Tetragonal RePt5 from first principles

RePt5 was derived from MnPt5 (P4/mmm) by replacing Mn by Re.

Method
Our DFT code relaxed the cell in PBEsol, with our DFT code's soft PAW datasets, plane waves to 420 eV, Gaussian smearing of 0.1 eV. A copy was also relaxed with the hybrid HSE06 (our DFT code), the machine-learned potential MACE-MPA-0 and r2SCAN (our DFT code).

Computing times, on virtual CPUs of a shared AMD EPYC server
Method | k-points | One run
PBEsol (our DFT code) | 8×8×3 | 50 s on 1 CPU
r2SCAN (our DFT code) | 8×8×3 | 36 s on 1 CPU
mBEEF (VASP) | 8×8×3 | not given
HSE06 (our DFT code) | 8×8×3 | 77 s on 8 CPUs
MACE-MPA-0 | n/a | under 1 s on 1 CPU
One run is the wall time to compute the 12-atom cell from scratch, at fixed geometry with those k-points, plus any analysis of its bands, orbitals and charges, which differs between methods.

HSE06 tends to make a metal's bands too wide and its moments too large, so a GGA is often nearer to measurement. The density of states is a broadened average over interpolated bands, and can be 20% or more from the value at the Fermi level itself.

Properties
Property | PBEsol | HSE06 | MACE-MPA-0 | r2SCAN
Formation energy (eV/atom) | −0.088 | −0.108 | −0.081 | −0.082
Volume per atom (Å³) | 14.88 | 14.96 | 15.54 | 15.11
Bulk modulus (GPa) | 304 | n/a | 273 | 289
Density of states within 0.4 eV of E_F (states/eV per atom) | 1.09 | 0.81 | n/a | 1.06
Shear modulus (GPa) | 109 | n/a | 76 | 99
Debye temperature from elasticity (K) | 306 | n/a | 258 | 292

It has no band gap in PBEsol, and the states at the Fermi level are mainly Pt d. It has none in HSE06 either.

Stability
At 0 K, MACE-MPA-0 finds a vibration that is very soft or unstable.

Structure
The crystal is tetragonal (P4/mmm). Its 12-atom cell in POSCAR format:
RePt5
1.0
-2.7365 -2.7365 0
-2.7365 2.7365 0
0 0 -11.9245
Re Pt
2 10
Direct
0 0 0
0.5 0.5 0
0.5 0 0.5
0 0 0.6684
0 0 0.3316
0.5 0 0.8417
0.5 0 0.1583
0 0.5 0.5
0.5 0.5 0.6684
0.5 0.5 0.3316
0 0.5 0.8417
0 0.5 0.1583